Relaxed structures: CeZnPO

Biaxial strain was applied to CeZnPO in the (10-10) plane. Positive strain is tensile. The atoms and the rest of the lattice relaxed, so that the only stress is the imposed one.

CeZnPO (R-3m), spin-polarized, relaxed in PBEsol (VASP):
{"group": "R-3m", "cell": {"a": 3.931, "c": 30.451}, "sites": [["Ce", "6c", 0, 0, 0.1187], ["O", "6c", 0, 0, 0.195], ["P", "6c", 0, 0, 0.3864], ["Zn", "6c", 0, 0, 0.304]]}

CeZnPO (R-3m), -0.75% biaxial strain in the (10-10) plane, spin-polarized, relaxed in PBEsol (VASP):
{"group": "C2/m", "cell": {"a": 6.843, "b": 3.901, "c": 10.326, "beta": 102.67}, "sites": [["Ce", "4i", 0.1184, 0, 0.3555], ["O", "4i", 0.1941, 0, 0.5853], ["P", "4i", 0.1131, 0.5, 0.8405], ["Zn", "4i", 0.1952, 0.5, 0.0883]]}

CeZnPO (R-3m), +0.75% biaxial strain in the (10-10) plane, spin-polarized, relaxed in PBEsol (VASP):
{"group": "C2/m", "cell": {"a": 6.774, "b": 3.96, "c": 10.476, "beta": 102.53}, "sites": [["Ce", "4i", 0.1189, 0, 0.3565], ["O", "4i", 0.1959, 0, 0.5848], ["P", "4i", 0.1141, 0.5, 0.8409], ["Zn", "4i", 0.1968, 0.5, 0.0879]]}
